Crystal record: La2ReO5 (P4/n)

This crystal was built from Y2ReO5 (P4/n) by replacing Y by La.

The geometry is from PBEsol (420 eV cutoff) under symmetry constraints. Single-point runs followed with the hybrid HSE06. Values from the machine-learned potential MACE-MPA-0 and r2SCAN+D3(BJ) follow a separate relaxation.

Computing times, on virtual CPUs of a shared Intel Xeon (Granite Rapids) server
Method | k-points | One run
PBEsol | 3×3×4 | 2 min on 2 CPUs
r2SCAN+D3(BJ) | 3×3×4 | 1.8 min on 2 CPUs
HSE06 | 2×2×2 | 6.3 min on 6 CPUs
MACE-MPA-0 | n/a | 1 s on 1 CPU
One run is the wall time to compute the 32-atom cell from scratch, at fixed geometry with those k-points, plus any analysis of its bands, orbitals and charges, which differs between methods.

Spin-orbit coupling is left out of the properties listed below, though the crystal holds Re.

Tetragonal, P4/n (No. 85, origin choice 1), with a = 8.792 Å, c = 5.933 Å
O 8g (0.304, 0.086, 0.400), 8g (0.086, 0.303, 0.100), 2b (0, 0, 1/2), 2a (0, 0, 0)
La 8g (0.356, 0.348, 0.249)
Re 2c (1/2, 0, 0.464), 2c (0, 1/2, 0.155)

La has 8 O at 2.36 to 2.67 Å.

Property | Method and value
Band gap (eV) | PBEsol gives 0.80, HSE06 gives 2.00, r2SCAN+D3(BJ) gives 1.16
Formation energy (eV/atom) | PBEsol gives −2.868, MACE-MPA-0 gives −2.993, r2SCAN+D3(BJ) gives −3.087
Volume per atom (Å³) | PBEsol gives 14.33, MACE-MPA-0 gives 14.94, r2SCAN+D3(BJ) gives 14.54
Bulk modulus (GPa) | PBEsol gives 132, MACE-MPA-0 gives 132, r2SCAN+D3(BJ) gives 135
Harmonic-mean electron mass (m_e) | PBEsol gives 1.028, r2SCAN+D3(BJ) gives 1.168
Harmonic-mean hole mass (m_e) | r2SCAN+D3(BJ) gives 2.12
Shear modulus (GPa) | PBEsol gives 57, MACE-MPA-0 gives 51, r2SCAN+D3(BJ) gives 59

In PBEsol the gap is direct; the valence edge is mainly O p and Re d.

At 0 K, PBEsol finds no imaginary vibration at the zone centre.